Relaxed structures: Ag2GeO3

Films of Ag2GeO3 with (100) faces were cut to different thicknesses. Each has the bulk's composition, and bare surfaces. Indices refer to the conventional cell of the ordered crystal (Cmc21). The in-plane lattice was held at the bulk's, and all atoms relaxed.

Ag2GeO3 (Cmc21), relaxed in r2SCAN (VASP):
{"group": "Cmc2_1", "cell": {"a": 9.83, "b": 6.787, "c": 5.142}, "sites": [["Ag", "8b", 0.1495, 0.092, 0.5053], ["Ge", "4a", 0, 0.3606, 0.0022], ["O", "4a", 0, 0.4019, 0.3485], ["O", "8b", 0.1491, 0.2375, 0.9225]]}

Ag2GeO3 (Cmc21), relaxed in HSE06 (VASP) (doubtful: it relaxed to a cell whose proportions differ from the given one's by over 8%):
{"group": "Cmc2_1", "cell": {"a": 10.658, "b": 6.588, "c": 5.145}, "sites": [["Ag", "8b", 0.1705, 0.1194, 0.4921], ["Ge", "4a", 0, 0.3521, 0.0042], ["O", "4a", 0, 0.4067, 0.3459], ["O", "8b", 0.1367, 0.2223, 0.9361]]}

The (100) surface of Ag2GeO3 (Cmc21), 4.8 Å film, relaxed in r2SCAN (VASP):
12
Lattice="5.1424 0 0 0 6.7866 0 0 0 15.9687" pbc="T T F"
O 4.572 1.752 6.5
Ag 2.963 3.103 6.519
Ag 0.392 3.684 6.519
O 2.001 5.034 6.5
O 1.59 0.667 7.984
Ge 4.971 0.907 7.984
Ge 2.399 5.88 7.984
O 4.161 6.12 7.984
Ag 2.963 3.103 9.45
Ag 0.392 3.684 9.45
O 4.572 1.752 9.469
O 2.001 5.034 9.469

The (100) surface of Ag2GeO3 (Cmc21), 4.8 Å film, relaxed in PBEsol (Quantum ESPRESSO):
12
Lattice="5.155 0 0 0 6.7222 0 0 0 15.9687" pbc="T T F"
O 4.552 1.736 6.482
Ag 3.049 3.161 6.529
Ag 0.472 3.561 6.529
O 1.975 4.986 6.482
O 1.544 0.667 7.984
Ge 4.936 0.899 7.984
Ge 2.359 5.823 7.984
O 4.121 6.055 7.984
Ag 3.049 3.161 9.439
Ag 0.472 3.561 9.439
O 4.552 1.736 9.487
O 1.975 4.986 9.487

The (100) surface of Ag2GeO3 (Cmc21), 4.8 Å film, relaxed in HSE06 (VASP):
12
Lattice="5.1432 0 0 0 6.5927 0 0 0 15.9687" pbc="T T F"
Ag 2.887 2.91 6.442
Ag 0.316 3.683 6.442
O 4.607 1.696 6.5
O 2.035 4.897 6.5
O 1.631 0.678 7.984
Ge 5.015 0.889 7.984
Ge 2.444 5.704 7.984
O 4.203 5.915 7.984
O 4.607 1.696 9.469
Ag 2.887 2.91 9.526
Ag 0.316 3.683 9.526
O 2.035 4.897 9.469

The (100) surface of Ag2GeO3 (Cmc21), 9.7 Å film, relaxed in r2SCAN (VASP):
24
Lattice="5.1424 0 0 0 6.7866 0 0 0 20.7977" pbc="T T F"
O 4.693 1.746 6.44
O 2.122 5.041 6.44
Ag 3.133 3.141 6.562
Ag 0.562 3.646 6.562
Ge 5.065 0.93 7.946
Ge 2.494 5.857 7.946
O 1.694 0.66 7.972
O 4.265 6.126 7.972
O 4.649 1.825 9.375
Ag 2.396 2.703 9.414
Ag 4.968 4.083 9.414
O 2.077 4.962 9.375
Ag 4.968 0.69 11.384
O 2.077 1.569 11.423
O 4.649 5.218 11.423
Ag 2.396 6.097 11.384
O 4.265 2.733 12.826
O 1.694 4.054 12.826
Ge 2.494 2.463 12.852
Ge 5.065 4.323 12.852
Ag 0.562 0.253 14.236
Ag 3.133 6.534 14.236
O 2.122 1.647 14.357
O 4.693 5.139 14.357

The (100) surface of Ag2GeO3 (Cmc21), 9.7 Å film, relaxed in PBEsol (Quantum ESPRESSO):
24
Lattice="5.155 0 0 0 6.7222 0 0 0 20.7977" pbc="T T F"
O 4.716 1.726 6.511
O 2.139 4.996 6.511
Ag 3.313 3.244 6.643
Ag 0.735 3.478 6.643
Ge 5.041 0.921 8.046
Ge 2.464 5.801 8.046
O 1.664 0.671 8.06
O 4.242 6.052 8.06
Ag 2.366 2.704 9.34
Ag 4.944 4.018 9.34
O 4.583 1.801 9.474
O 2.005 4.922 9.474
O 2.005 1.56 11.324
O 4.583 5.162 11.324
Ag 4.944 0.657 11.458
Ag 2.366 6.065 11.458
O 4.242 2.691 12.738
O 1.664 4.032 12.738
Ge 2.464 2.44 12.751
Ge 5.041 4.282 12.751
Ag 0.735 0.117 14.154
Ag 3.313 6.605 14.154
O 2.139 1.635 14.287
O 4.716 5.087 14.287

The (100) surface of Ag2GeO3 (Cmc21), 9.7 Å film, relaxed in HSE06 (VASP):
24
Lattice="5.1432 0 0 0 6.5927 0 0 0 20.7977" pbc="T T F"
Ag 3.053 2.961 6.24
Ag 0.481 3.632 6.24
O 4.711 1.68 6.253
O 2.139 4.913 6.253
O 1.694 0.642 7.838
Ge 5.08 0.931 7.777
Ge 2.509 5.661 7.777
O 4.266 5.951 7.838
O 4.696 1.848 9.188
O 2.125 4.744 9.188
Ag 2.4 2.493 9.536
Ag 4.972 4.099 9.536
Ag 4.972 0.803 11.262
Ag 2.4 5.79 11.262
O 2.125 1.448 11.61
O 4.696 5.145 11.61
Ge 2.509 2.365 13.021
O 4.266 2.655 12.959
O 1.694 3.938 12.959
Ge 5.08 4.228 13.021
O 2.139 1.616 14.544
O 4.711 4.976 14.544
Ag 0.481 0.336 14.557
Ag 3.053 6.257 14.557

The (100) surface of Ag2GeO3 (Cmc21), 14.5 Å film, relaxed in r2SCAN (VASP):
36
Lattice="5.1424 0 0 0 6.7866 0 0 0 25.6266" pbc="T T F"
O 4.74 1.746 6.396
O 2.169 5.041 6.396
Ag 3.183 3.144 6.511
Ag 0.612 3.643 6.511
O 1.742 0.664 7.92
Ge 5.113 0.927 7.9
Ge 2.542 5.86 7.9
O 4.313 6.123 7.92
O 4.69 1.812 9.333
O 2.119 4.975 9.333
Ag 2.458 2.718 9.354
Ag 5.03 4.068 9.354
Ag 5.045 0.651 11.331
Ag 2.474 6.136 11.331
O 2.092 1.593 11.351
O 4.663 5.193 11.351
Ge 2.493 2.439 12.813
O 4.271 2.736 12.813
O 1.7 4.05 12.813
Ge 5.064 4.348 12.813
Ag 5.045 0.651 14.296
O 2.092 1.593 14.275
O 4.663 5.193 14.275
Ag 2.474 6.136 14.296
O 4.69 1.812 16.293
Ag 2.458 2.718 16.273
Ag 5.03 4.068 16.273
O 2.119 4.975 16.293
O 1.742 0.664 17.707
Ge 5.113 0.927 17.727
Ge 2.542 5.86 17.727
O 4.313 6.123 17.707
Ag 3.183 3.144 19.116
Ag 0.612 3.643 19.116
O 4.74 1.746 19.231
O 2.169 5.041 19.231

The (100) surface of Ag2GeO3 (Cmc21), 14.5 Å film, relaxed in PBEsol (Quantum ESPRESSO):
36
Lattice="5.155 0 0 0 6.7222 0 0 0 25.6266" pbc="T T F"
O 4.768 1.726 6.498
O 2.191 4.996 6.498
Ag 3.355 3.235 6.635
Ag 0.777 3.487 6.635
O 1.725 0.677 8.042
Ge 5.101 0.917 8.028
Ge 2.524 5.806 8.028
O 4.303 6.046 8.042
Ag 2.456 2.723 9.353
Ag 5.033 3.999 9.353
O 4.636 1.783 9.463
O 2.059 4.939 9.463
O 2.019 1.614 11.337
O 4.597 5.108 11.337
Ag 5.112 0.57 11.386
Ag 2.534 6.152 11.386
Ge 2.459 2.432 12.813
O 4.247 2.672 12.813
O 1.669 4.05 12.813
Ge 5.037 4.29 12.813
Ag 5.112 0.57 14.241
Ag 2.534 6.152 14.241
O 2.019 1.614 14.29
O 4.597 5.108 14.29
O 4.636 1.783 16.163
O 2.059 4.939 16.163
Ag 2.456 2.723 16.274
Ag 5.033 3.999 16.274
O 1.725 0.677 17.585
Ge 5.101 0.917 17.598
Ge 2.524 5.806 17.598
O 4.303 6.046 17.585
Ag 3.355 3.235 18.992
Ag 0.777 3.487 18.992
O 4.768 1.726 19.129
O 2.191 4.996 19.129
